Ru5PdSi4 (P4/mmm)

Ru5PdSi4 was derived from Ru5GeSi4 (P4/mmm) by replacing Ge by Pd.

Method
We optimised the atoms and lattice with plane-wave r2SCAN in our DFT code, keeping the symmetry. For comparison we relaxed it with PBEsol (our DFT code).

Computing times, on virtual CPUs of a shared AMD EPYC server
Method | k-points | One run
r2SCAN (our DFT code) | 10×10×2 | 34 s on 1 CPU
PBEsol (our DFT code) | 10×10×2 | 28 s on 1 CPU
TM (VASP) | 10×10×2 | not given
MS2 (GPAW) | 10×10×2 | not given
HSE06 (our DFT code) | 10×10×2 | 49 s on 4 CPUs
HISS (our DFT code) | 10×10×2 | 56 s on 4 CPUs
One run is the wall time to compute the 10-atom cell from scratch, at fixed geometry with those k-points, plus any analysis of its bands, orbitals and charges, which differs between methods.

The resistivity is only the part that phonons cause in a perfect, ordered crystal, by the Boltzmann equation with harmonic phonons and no thermal expansion. In tests, half of 74 compounds measured 1.1 to 2 times r2SCAN's value, or 1.2 to 2.1 times PBEsol's, in part from their defects. A quarter measured more, carbides often several times as much, and a few about a third less than was computed. The mean over directions is the inverse of the mean conductivity, and is near a polycrystal's value.

Structure
The crystal is tetragonal (P4/mmm). Its primitive cell in JSON:
{"lattice_angstrom": [[2.8879, 0.0, 0.0], [0.0, 2.8879, 0.0], [0.0, 0.0, 15.3383]], "species": ["Si", "Si", "Si", "Si", "Pd", "Ru", "Ru", "Ru", "Ru", "Ru"], "fractional": [[0.5, 0.5, 0.0964], [0.5, 0.5, 0.9036], [0.5, 0.5, 0.2898], [0.5, 0.5, 0.7102], [0.5, 0.5, 0.5], [0.0, 0.0, 0.0], [0.0, 0.0, 0.1887], [0.0, 0.0, 0.8113], [0.0, 0.0, 0.3755], [0.0, 0.0, 0.6245]]}

Properties
Method | Formation energy (eV/atom) | Volume per atom (Å³) | Resistivity from phonons at 300 K (mean over directions), in μΩ cm | Bulk modulus (GPa)
r2SCAN | −0.486 | 12.79 | 19.8 | n/a
PBEsol | −0.530 | 12.69 | 19.2 | 265

It has no band gap in r2SCAN, and the states at the Fermi level are mainly Ru d and Pd d. It has none in HSE06 or HISS either.

Stability
At 0 K, r2SCAN finds no imaginary vibration in a supercell of 320 atoms.